Relaxed structures: MnTiO3

Biaxial strain was applied to MnTiO3 in the (0001) plane. Positive strain is tensile. The atoms and the rest of the lattice relaxed, so that the only stress is the imposed one.

MnTiO3 (R-3), spin-polarized, relaxed in r2SCAN (VASP):
{"group": "R-3", "cell": {"a": 5.123, "c": 14.227}, "sites": [["Mn", "6c", 0, 0, 0.3576], ["O", "18f", 0.0156, 0.6409, 0.422], ["Ti", "6c", 0, 0, 0.1472]]}

MnTiO3 (R-3), -1.5% biaxial strain in the (0001) plane, spin-polarized, relaxed in r2SCAN (VASP):
{"group": "R-3", "cell": {"a": 5.046, "c": 14.417}, "sites": [["Mn", "6c", 0, 0, 0.3559], ["O", "18f", 0.0159, 0.3729, 0.4222], ["Ti", "6c", 0, 0, 0.1478]]}

MnTiO3 (R-3), -1.5% biaxial strain in the (0001) plane, spin-polarized, relaxed in PBEsol (GPAW):
{"group": "R-3", "cell": {"a": 5.012, "c": 14.342}, "sites": [["Mn", "6c", 0, 0, 0.3543], ["O", "18f", 0.017, 0.3691, 0.4216], ["Ti", "6c", 0, 0, 0.1482]]}

MnTiO3 (R-3), -3% biaxial strain in the (0001) plane, spin-polarized, relaxed in r2SCAN (VASP):
{"group": "R-3", "cell": {"a": 4.969, "c": 14.616}, "sites": [["Mn", "6c", 0, 0, 0.354], ["O", "18f", 0.0162, 0.3705, 0.4224], ["Ti", "6c", 0, 0, 0.1484]]}

MnTiO3 (R-3), -3% biaxial strain in the (0001) plane, spin-polarized, relaxed in PBEsol (GPAW):
{"group": "R-3", "cell": {"a": 4.935, "c": 14.547}, "sites": [["Mn", "6c", 0, 0, 0.3522], ["O", "18f", 0.0159, 0.3162, 0.755], ["Ti", "6c", 0, 0, 0.1489]]}

MnTiO3 (R-3), -4.5% biaxial strain in the (0001) plane, spin-polarized, relaxed in r2SCAN (VASP):
{"group": "R-3", "cell": {"a": 4.893, "c": 14.816}, "sites": [["Mn", "6c", 0, 0, 0.3522], ["O", "18f", 0.0164, 0.6485, 0.4225], ["Ti", "6c", 0, 0, 0.1489]]}

MnTiO3 (R-3), -4.5% biaxial strain in the (0001) plane, spin-polarized, relaxed in PBEsol (GPAW):
{"group": "R-3", "cell": {"a": 4.859, "c": 14.754}, "sites": [["Mn", "6c", 0, 0, 0.3502], ["O", "18f", 0.0128, 0.3161, 0.7551], ["Ti", "6c", 0, 0, 0.1496]]}

MnTiO3 (R-3), -4.5% biaxial strain in the (0001) plane, other dimensions held, spin-polarized, relaxed in r2SCAN (VASP):
{"group": "R-3", "cell": {"a": 4.893, "c": 14.23}, "sites": [["Mn", "6c", 0, 0, 0.3536], ["O", "18f", 0.0175, 0.6487, 0.4213], ["Ti", "6c", 0, 0, 0.1486]]}

MnTiO3 (R-3), -4.5% biaxial strain in the (0001) plane, other dimensions held, spin-polarized, relaxed in PBEsol (GPAW):
{"group": "R-3", "cell": {"a": 4.859, "c": 14.139}, "sites": [["Mn", "6c", 0, 0, 0.3515], ["O", "18f", 0.0119, 0.3151, 0.7538], ["Ti", "6c", 0, 0, 0.1494]]}
